Crystal record: Co4Si (I4/m)

Co4Si was modelled from Ni4Si (C2/m) by replacing Ni by Co.

Structure relaxed by PBEsol in the program VASP. Also run on that structure: v2-sregTM (VASP). Relaxed separately: the machine-learned potential PET-OMat-S.

Computing times, on virtual CPUs of a shared Intel Xeon server
Method | k-points | One run
PBEsol (VASP) | 12×12×12 | not given
v2-sregTM (VASP) | 12×12×12 | not given
PET-OMat-S | n/a | under 1 s on 1 CPU
PBEsol+DMFT (w2dynamics) | 12×12×12 | 5.2 min on 8 CPUs
One run is the wall time to compute the 5-atom cell from scratch, at fixed geometry with those k-points, plus any analysis of its bands, orbitals and charges, which differs between methods. DMFT's k-points and times are for primitive cells, which can have fewer atoms, and one run covers its bands and all the iterations of its loop.

v2-sregTM is a simplified and regularised form of Tao and Mo's meta-GGA. The density of states is a broadened average over interpolated bands, and can be 20% or more from the value at the Fermi level itself. Bulk Co4Si (Co4Si) was computed with parallel spins. At its relaxed geometry under PBEsol, the lower of two antiparallel starts ends about 20 meV per magnetic atom higher, and no other order was tried.

data_Co4Si
_symmetry_space_group_name_H-M 'I4/m'
_symmetry_Int_Tables_number 87
_cell_length_a 5.429
_cell_length_b 5.429
_cell_length_c 3.479
_cell_angle_alpha 90
_cell_angle_beta 90
_cell_angle_gamma 90
loop_
_atom_site_label
_atom_site_fract_x
_atom_site_fract_y
_atom_site_fract_z
Si1 0 0 0
Co1 0.3987 0.1969 0

At 0 K, PET-OMat-S finds no imaginary vibration in a supercell of 40 atoms.

Property | PBEsol | PET-OMat-S | v2-sregTM
Formation energy (eV/atom) | −0.261 | −0.217 | n/a
Spin moment per atom (μB) | 0.81 | n/a | 0.90
Volume per atom (Å³) | 10.25 | 10.66 | n/a
Bulk modulus (GPa) | n/a | 183 | n/a
Density of states within 0.4 eV of E_F (states/eV per atom) | 1.32 | n/a | 1.13

It has no band gap in PBEsol, and the states at the Fermi level are mainly Co d. Dynamical mean-field theory (PBEsol+DMFT in w2dynamics; U = 7.3 eV and J = 0.88 eV on Co d) describes the paramagnet at 600 K. Such results depend on U and J. The paramagnet is a Fermi liquid. It has a mass enhancement of 1.7 and no large unscreened d moment.